HfV3Ga2N2 (P3m1)

The starting structure is a calculated one from the Open Quantum Materials Database.

How was it computed?
Structure relaxed by r2SCAN in our DFT code. Relaxed separately: PBEsol (our DFT code).

Computing times, on virtual CPUs of a shared AMD EPYC server
Method | k-points | One run
r2SCAN (our DFT code) | 14×14×3 | 70 s on 1 CPU
PBEsol (our DFT code) | 14×14×3 | 53 s on 1 CPU
r2SCAN+rVV10 (VASP) | 14×14×3 | not given
HSE06 (our DFT code) | 11×11×3 | 2.2 min on 6 CPUs
PBEsol+DMFT (w2dynamics) | 16×16×4 | not given
One run is the wall time to compute the 8-atom cell from scratch, at fixed geometry with those k-points, plus any analysis of its bands, orbitals and charges, which differs between methods. DMFT's k-points and times are for primitive cells, which can have fewer atoms, and one run covers its bands and all the iterations of its loop.

The resistivity is only the part that phonons cause in a perfect, ordered crystal, by the Boltzmann equation with harmonic phonons and no thermal expansion. In tests, half of 74 compounds measured 1.1 to 2 times r2SCAN's value, or 1.2 to 2.1 times PBEsol's, in part from their defects. A quarter measured more, carbides often several times as much, and a few about a third less than was computed. Spin-orbit coupling is left out, and can matter with Hf: in tests with Ta, W, Re, Ir and Pt, leaving it out put the resistivity 4 to 36% low. With a mean free path under about 3 nm a real metal's resistivity begins to saturate. That is left out, and may be why PBEsol puts titanium's and vanadium's about 25% high. Vanadium's is 60% high in r2SCAN, which makes its coupling too strong. The mean over directions is the inverse of the mean conductivity, and is near a polycrystal's value.

What does the calculation predict?
Property | Method and value
Formation energy (eV/atom) | r2SCAN gives −0.887, PBEsol gives −0.924
Volume per atom (Å³) | r2SCAN gives 12.53, PBEsol gives 12.33
Resistivity from phonons at 300 K (mean over directions), in μΩ cm | r2SCAN gives 65.3, PBEsol gives 51.2
Bulk modulus (GPa) | PBEsol gives 184

It has no band gap in r2SCAN, and the states at the Fermi level are mainly V d. It has none in HSE06 either. Dynamical mean-field theory (PBEsol+DMFT in w2dynamics; U = 5.8 eV and J = 0.64 eV on V d; a static U of 6 eV on N p) describes the paramagnet at 600 K. Such results depend on U and J, and some true Mott insulators stay metals. The paramagnet is a Fermi liquid. It has a mass enhancement of 1.4 and no large unscreened d moment.

What is known of its stability?
At 0 K, r2SCAN finds no imaginary vibration in a supercell of 400 atoms.

Where are the atoms?
The crystal is trigonal (P3m1). Its primitive cell in extended XYZ format, in Å:
8
Lattice="2.9904 0 0 -1.4952 2.5898 0 0 0 12.9384" pbc="T T T"
N 1.495 0.863 5.395
N 1.495 0.863 11.586
V 0 0 4.371
V 0 1.727 6.426
V 0 1.727 10.544
Ga 0 0 8.491
Ga 0 1.727 2.309
Hf 0 0 0.009